Relaxed structures: Pt2NiSi4

One point defect at a time was put into Pt2NiSi4: Si vacancy (9-fold site); Pt-on-Si antisite (9-fold site). The perfect cell has 28 atoms. Its lattice was held, and the atoms relaxed.

Pt2NiSi4 (R-3m), relaxed in PBEsol (our DFT code):
{"group": "R-3m", "cell": {"a": 3.771, "c": 25.232}, "sites": [["Ni", "3a", 0, 0, 0], ["Pt", "6c", 0, 0, 0.0988], ["Si", "6c", 0, 0, 0.1967], ["Si", "6c", 0, 0, 0.3714]]}

Pt2NiSi4 (R-3m), relaxed in BEEF-vdW (VASP):
{"group": "R-3m", "cell": {"a": 3.805, "c": 25.676}, "sites": [["Ni", "3a", 0, 0, 0], ["Pt", "6c", 0, 0, 0.0989], ["Si", "6c", 0, 0, 0.1959], ["Si", "6c", 0, 0, 0.3708]]}

Pt2NiSi4 (R-3m), relaxed in r2SCAN+SOC (our DFT code):
{"group": "R-3m", "cell": {"a": 3.779, "c": 25.246}, "sites": [["Ni", "3a", 0, 0, 0], ["Pt", "6c", 0, 0, 0.0992], ["Si", "6c", 0, 0, 0.1964], ["Si", "6c", 0, 0, 0.371]]}

A neutral Si vacancy (9-fold site) in Pt2NiSi4 (R-3m), 28-atom cell, relaxed in r2SCAN (our DFT code):
{"group": "R3m", "cell": {"a": 7.557, "c": 25.305}, "sites": [["Ni", "3a", 0, 0, 0.4995], ["Ni", "9b", 0.174, 0.348, 0.8324], ["Pt", "3a", 0, 0, 0.4011], ["Pt", "3a", 0, 0, 0.598], ["Pt", "9b", 0.0035, 0.5018, 0.3999], ["Pt", "9b", 0.1717, 0.3433, 0.933], ["Si", "3a", 0, 0, 0.1251], ["Si", "3a", 0, 0, 0.3052], ["Si", "3a", 0, 0, 0.6937], ["Si", "9b", 0.0018, 0.5009, 0.6971], ["Si", "9b", 0.1667, 0.3335, 0.2053], ["Si", "9b", 0.1679, 0.3358, 0.6351], ["Si", "9b", 0.1686, 0.3371, 0.4659]]}

A neutral Si vacancy (9-fold site) in Pt2NiSi4 (R-3m), 28-atom cell, relaxed in PBEsol (our DFT code):
{"group": "R3m", "cell": {"a": 7.542, "c": 25.232}, "sites": [["Ni", "3a", 0, 0, 0.0004], ["Ni", "9b", 0.015, 0.5075, 0.0008], ["Pt", "3a", 0, 0, 0.0983], ["Pt", "3a", 0, 0, 0.9022], ["Pt", "9b", 0.0101, 0.5051, 0.9007], ["Pt", "9b", 0.1687, 0.3374, 0.4331], ["Si", "3a", 0, 0, 0.1948], ["Si", "3a", 0, 0, 0.3754], ["Si", "3a", 0, 0, 0.806], ["Si", "9b", 0, 0.5, 0.6274], ["Si", "9b", 0.0029, 0.5014, 0.1985], ["Si", "9b", 0.0044, 0.5022, 0.3684], ["Si", "9b", 0.1674, 0.3348, 0.1359]]}

A neutral Si vacancy (9-fold site) in Pt2NiSi4 (R-3m), 28-atom cell, relaxed in BEEF-vdW (VASP):
{"group": "R3m", "cell": {"a": 7.609, "c": 25.676}, "sites": [["Ni", "3a", 0, 0, 0.5002], ["Ni", "9b", 0.0136, 0.5068, 0.5009], ["Pt", "3a", 0, 0, 0.4022], ["Pt", "3a", 0, 0, 0.5983], ["Pt", "9b", 0.0115, 0.5057, 0.4004], ["Pt", "9b", 0.1686, 0.3372, 0.9334], ["Si", "3a", 0, 0, 0.307], ["Si", "3a", 0, 0, 0.6936], ["Si", "3a", 0, 0, 0.8755], ["Si", "9b", 0.0028, 0.5014, 0.6979], ["Si", "9b", 0.0034, 0.5017, 0.8678], ["Si", "9b", 0.1669, 0.3337, 0.4611], ["Si", "9b", 0.1675, 0.335, 0.6366]]}

A neutral Si vacancy (9-fold site) in Pt2NiSi4 (R-3m), 28-atom cell, relaxed in r2SCAN+SOC (our DFT code):
{"group": "R3m", "cell": {"a": 7.557, "c": 25.246}, "sites": [["Ni", "3a", 0, 0, 0.5004], ["Ni", "9b", 0.0152, 0.5076, 0.5009], ["Pt", "3a", 0, 0, 0.402], ["Pt", "3a", 0, 0, 0.5989], ["Pt", "9b", 0.0095, 0.5047, 0.4003], ["Pt", "9b", 0.1684, 0.3367, 0.9334], ["Si", "3a", 0, 0, 0.3061], ["Si", "3a", 0, 0, 0.695], ["Si", "3a", 0, 0, 0.8756], ["Si", "9b", 0, 0.5, 0.1275], ["Si", "9b", 0.0024, 0.5012, 0.6982], ["Si", "9b", 0.0037, 0.5018, 0.868], ["Si", "9b", 0.1675, 0.3351, 0.6362]]}

A neutral Pt-on-Si antisite (9-fold site) in Pt2NiSi4 (R-3m), 28-atom cell, relaxed in r2SCAN (our DFT code):
{"group": "R3m", "cell": {"a": 7.557, "c": 25.305}, "sites": [["Ni", "3a", 0, 0, 0.4989], ["Ni", "9b", 0.1841, 0.3682, 0.8322], ["Pt", "3a", 0, 0, 0.3998], ["Pt", "3a", 0, 0, 0.5981], ["Pt", "3a", 0, 0, 0.8659], ["Pt", "9b", 0.0036, 0.5018, 0.4], ["Pt", "9b", 0.1676, 0.3352, 0.9328], ["Si", "3a", 0, 0, 0.1199], ["Si", "3a", 0, 0, 0.3025], ["Si", "3a", 0, 0, 0.6944], ["Si", "9b", 0.1667, 0.3335, 0.6361], ["Si", "9b", 0.1668, 0.3337, 0.0298], ["Si", "9b", 0.1688, 0.3376, 0.2066], ["Si", "9b", 0.174, 0.348, 0.4692]]}

A neutral Pt-on-Si antisite (9-fold site) in Pt2NiSi4 (R-3m), 28-atom cell, relaxed in PBEsol (our DFT code):
{"group": "R3m", "cell": {"a": 7.542, "c": 25.232}, "sites": [["Ni", "3a", 0, 0, 0.0012], ["Ni", "9b", 0.0387, 0.5193, 0.0011], ["Pt", "3a", 0, 0, 0.0996], ["Pt", "3a", 0, 0, 0.6345], ["Pt", "3a", 0, 0, 0.9023], ["Pt", "9b", 0.0013, 0.5007, 0.9009], ["Pt", "9b", 0.1691, 0.3382, 0.4329], ["Si", "3a", 0, 0, 0.1978], ["Si", "3a", 0, 0, 0.3819], ["Si", "3a", 0, 0, 0.8056], ["Si", "9b", 0.0005, 0.5002, 0.1975], ["Si", "9b", 0.0007, 0.5003, 0.8031], ["Si", "9b", 0.0046, 0.5023, 0.6258], ["Si", "9b", 0.0166, 0.5083, 0.3645]]}

A neutral Pt-on-Si antisite (9-fold site) in Pt2NiSi4 (R-3m), 28-atom cell, relaxed in BEEF-vdW (VASP):
{"group": "R3m", "cell": {"a": 7.609, "c": 25.676}, "sites": [["Ni", "3a", 0, 0, 0.5012], ["Ni", "9b", 0.0525, 0.5263, 0.5011], ["Pt", "3a", 0, 0, 0.1379], ["Pt", "3a", 0, 0, 0.4024], ["Pt", "3a", 0, 0, 0.6004], ["Pt", "9b", 0.0014, 0.5007, 0.4005], ["Pt", "9b", 0.1702, 0.3404, 0.9329], ["Si", "3a", 0, 0, 0.3072], ["Si", "3a", 0, 0, 0.6974], ["Si", "3a", 0, 0, 0.8871], ["Si", "9b", 0.0068, 0.5034, 0.1246], ["Si", "9b", 0.0185, 0.5093, 0.8628], ["Si", "9b", 0.1667, 0.3334, 0.03], ["Si", "9b", 0.1668, 0.3336, 0.637]]}

A neutral Pt-on-Si antisite (9-fold site) in Pt2NiSi4 (R-3m), 28-atom cell, relaxed in r2SCAN+SOC (our DFT code):
{"group": "R3m", "cell": {"a": 7.557, "c": 25.246}, "sites": [["Ni", "3a", 0, 0, 0.5011], ["Ni", "9b", 0.0335, 0.5168, 0.5012], ["Pt", "3a", 0, 0, 0.1338], ["Pt", "3a", 0, 0, 0.4018], ["Pt", "3a", 0, 0, 0.6], ["Pt", "9b", 0.0018, 0.5009, 0.4005], ["Pt", "9b", 0.1684, 0.3367, 0.9333], ["Si", "3a", 0, 0, 0.3054], ["Si", "3a", 0, 0, 0.6975], ["Si", "3a", 0, 0, 0.8798], ["Si", "9b", 0.0004, 0.5002, 0.6974], ["Si", "9b", 0.0006, 0.5003, 0.3034], ["Si", "9b", 0.0039, 0.5019, 0.1264], ["Si", "9b", 0.0144, 0.5072, 0.8647]]}
